Relaxed structures: ZrTi2Fe3

Films of ZrTi2Fe3 with (110) faces were cut to different thicknesses. Each has the bulk's composition, and bare surfaces. The in-plane lattice was held at the bulk's, and all atoms relaxed.

The (110) surface of ZrTi2Fe3 (P4/mmm), 4.2 Å film, spin-polarized, relaxed in PBEsol:
12
Lattice="9.0114 0 0 0 4.2167 0 0 0 15.1083" pbc="T T F"
Zr 0 2.108 6.304
Ti 3.061 2.108 6.481
Ti 5.951 2.108 6.481
Fe 1.616 0 6.814
Fe 4.506 0 6.76
Fe 7.395 0 6.814
Fe 1.616 2.108 8.295
Fe 4.506 2.108 8.348
Fe 7.395 2.108 8.295
Ti 3.061 0 8.627
Ti 5.951 0 8.627
Zr 0 0 8.804

The (110) surface of ZrTi2Fe3 (P4/mmm), 4.2 Å film, spin-polarized, relaxed in r2SCAN (doubtful):
12
Lattice="9.0692 0 0 0 4.2567 0 0 0 15.1083" pbc="T T F"
Zr 0 2.128 6.233
Ti 3.062 2.128 6.335
Ti 6.008 2.128 6.335
Fe 1.688 0 6.832
Fe 4.535 0 6.806
Fe 7.382 0 6.832
Fe 1.688 2.128 8.276
Fe 4.535 2.128 8.302
Fe 7.382 2.128 8.276
Ti 3.062 0 8.773
Ti 6.008 0 8.773
Zr 0 0 8.875

The (110) surface of ZrTi2Fe3 (P4/mmm), 6.3 Å film, spin-polarized, relaxed in PBEsol:
18
Lattice="9.0114 0 0 0 4.2167 0 0 0 17.2165" pbc="T T F"
Zr 0 2.108 6.246
Fe 1.647 0 6.639
Fe 4.506 0 6.641
Fe 7.364 0 6.639
Ti 3.031 2.108 6.554
Ti 5.98 2.108 6.554
Zr 0 0 8.608
Ti 3.034 0 8.608
Ti 5.977 0 8.608
Fe 1.593 2.108 8.608
Fe 4.506 2.108 8.608
Fe 7.418 2.108 8.608
Fe 1.647 0 10.578
Fe 4.506 0 10.575
Fe 7.364 0 10.578
Ti 3.031 2.108 10.663
Ti 5.98 2.108 10.663
Zr 0 2.108 10.97

The (110) surface of ZrTi2Fe3 (P4/mmm), 6.3 Å film, spin-polarized, relaxed in r2SCAN (doubtful):
18
Lattice="9.0692 0 0 0 4.2567 0 0 0 17.2165" pbc="T T F"
Zr 0 2.128 6.153
Ti 3.067 2.128 6.432
Ti 6.002 2.128 6.432
Fe 1.659 0 6.507
Fe 4.535 0 6.498
Fe 7.41 0 6.507
Zr 0 0 8.608
Ti 3.06 0 8.608
Ti 6.009 0 8.608
Fe 1.602 2.128 8.608
Fe 4.535 2.128 8.608
Fe 7.467 2.128 8.608
Fe 1.659 0 10.709
Fe 4.535 0 10.718
Fe 7.41 0 10.709
Ti 3.067 2.128 10.785
Ti 6.002 2.128 10.785
Zr 0 2.128 11.063

The (110) surface of ZrTi2Fe3 (P4/mmm), 8.4 Å film, spin-polarized, relaxed in PBEsol:
24
Lattice="9.0114 0 0 0 4.2167 0 0 0 19.3248" pbc="T T F"
Zr 0 2.108 6.226
Fe 1.671 0 6.65
Fe 7.341 0 6.65
Ti 3.041 2.108 6.571
Ti 5.97 2.108 6.571
Fe 4.506 0 6.689
Zr 0 0 8.543
Ti 3.036 0 8.629
Ti 5.975 0 8.629
Fe 1.602 2.108 8.569
Fe 4.506 2.108 8.608
Fe 7.41 2.108 8.569
Fe 4.506 0 10.717
Ti 3.036 2.108 10.696
Ti 5.975 2.108 10.696
Fe 1.602 0 10.755
Fe 7.41 0 10.755
Zr 0 2.108 10.782
Fe 4.506 2.108 12.636
Fe 1.671 2.108 12.675
Fe 7.341 2.108 12.675
Ti 3.041 0 12.754
Ti 5.97 0 12.754
Zr 0 0 13.099

The (110) surface of ZrTi2Fe3 (P4/mmm), 8.4 Å film, spin-polarized, relaxed in r2SCAN (doubtful):
24
Lattice="9.0692 0 0 0 4.2567 0 0 0 19.3248" pbc="T T F"
Zr 0 2.128 6.096
Fe 1.678 0 6.441
Fe 7.391 0 6.441
Ti 3.068 2.128 6.415
Ti 6.001 2.128 6.415
Fe 4.535 0 6.489
Zr 0 0 8.511
Fe 1.613 2.128 8.511
Fe 7.456 2.128 8.511
Ti 3.066 0 8.595
Ti 6.003 0 8.595
Fe 4.535 2.128 8.565
Ti 3.066 2.128 10.73
Ti 6.003 2.128 10.73
Fe 1.613 0 10.814
Fe 4.535 0 10.76
Fe 7.456 0 10.814
Zr 0 2.128 10.814
Fe 4.535 2.128 12.836
Ti 3.068 0 12.91
Ti 6.001 0 12.91
Fe 1.678 2.128 12.884
Fe 7.391 2.128 12.884
Zr 0 0 13.229
